Relaxed structures: Ga2Al3PAs4

Films of Ga2Al3PAs4 with (100) faces were cut to different thicknesses. Each has the bulk's composition, and bare surfaces. Indices refer to the conventional cell of the ordered crystal (I-4m2). The in-plane lattice was held at the bulk's, and all atoms relaxed.

The (100) surface of Ga2Al3PAs4 (I-4m2), 4.0 Å film, relaxed in PBEsol (VASP):
20
Lattice="3.9879 0 0 0 28.0647 0 0 0 14.994" pbc="T T F"
As 0 15.173 6.129
As 0 9.543 6.174
P 0 20.899 6.309
As 0 26.407 6.31
As 0 4.011 6.422
Al 1.994 14.226 7.147
Al 1.994 19.979 7.148
Al 1.994 8.631 7.228
Ga 1.994 25.433 7.31
Ga 1.994 3.038 7.409
Ga 0 17.07 7.585
Ga 0 11.401 7.684
Al 0 0.194 7.847
Al 0 5.947 7.846
Al 0 22.663 7.766
As 1.994 18.043 8.572
P 1.994 6.866 8.685
As 1.994 12.374 8.684
As 1.994 23.575 8.82
As 1.994 1.141 8.865

The (100) surface of Ga2Al3PAs4 (I-4m2), 6.0 Å film, relaxed in PBEsol (VASP):
30
Lattice="3.9879 0 0 0 28.0647 0 0 0 16.988" pbc="T T F"
As 0 9.79 6.239
As 0 15.445 6.24
As 0 4.336 6.261
As 0 26.698 6.259
P 0 21.017 6.372
Ga 1.994 3.112 6.898
Al 1.994 8.572 6.891
Al 1.994 14.211 6.865
Al 1.994 19.893 6.899
Ga 1.994 25.47 6.894
As 1.994 1.244 8.494
Al 0 5.471 8.494
P 1.994 6.836 8.494
Ga 0 10.885 8.494
As 1.994 12.372 8.494
Ga 0 16.536 8.494
As 1.994 18.019 8.494
Al 0 22.132 8.494
As 1.994 23.608 8.494
Al 0 27.828 8.494
Ga 1.994 3.112 10.09
Al 1.994 8.572 10.097
Al 1.994 14.211 10.123
Al 1.994 19.893 10.089
Ga 1.994 25.47 10.094
P 0 21.017 10.616
As 0 4.336 10.727
As 0 9.79 10.749
As 0 15.445 10.748
As 0 26.698 10.729

The (100) surface of Ga2Al3PAs4 (I-4m2), 8.0 Å film, relaxed in PBEsol (VASP):
40
Lattice="3.9879 0 0 0 28.0647 0 0 0 18.9819" pbc="T T F"
P 0 21.02 6.149
As 0 15.334 6.164
As 0 26.795 6.152
As 0 4.424 6.422
As 0 9.702 6.405
Al 1.994 19.96 6.8
Ga 1.994 25.607 6.868
Al 1.994 14.21 6.983
Ga 1.994 3.231 7.125
Al 1.994 8.586 7.234
Ga 0 16.653 8.244
Al 0 22.259 8.152
As 1.994 23.695 8.35
Al 0 27.947 8.333
As 1.994 18.096 8.352
Ga 0 10.989 8.506
As 1.994 1.312 8.599
Al 0 5.549 8.618
As 1.994 12.435 8.639
P 1.994 6.876 8.829
P 0 20.909 10.153
As 0 26.467 10.343
As 0 15.344 10.383
Al 1.994 19.581 10.364
Ga 1.994 25.021 10.476
As 0 4.064 10.63
As 0 9.662 10.632
Al 1.994 13.915 10.649
Ga 1.994 2.621 10.738
Al 1.994 8.226 10.83
Al 0 22.618 11.748
Ga 0 17.263 11.857
Al 0 0.178 11.999
Ga 0 11.575 12.114
Al 0 5.928 12.182
As 1.994 18.456 12.56
As 1.994 23.734 12.577
As 1.994 1.301 12.818
P 1.994 6.987 12.833
As 1.994 12.763 12.83
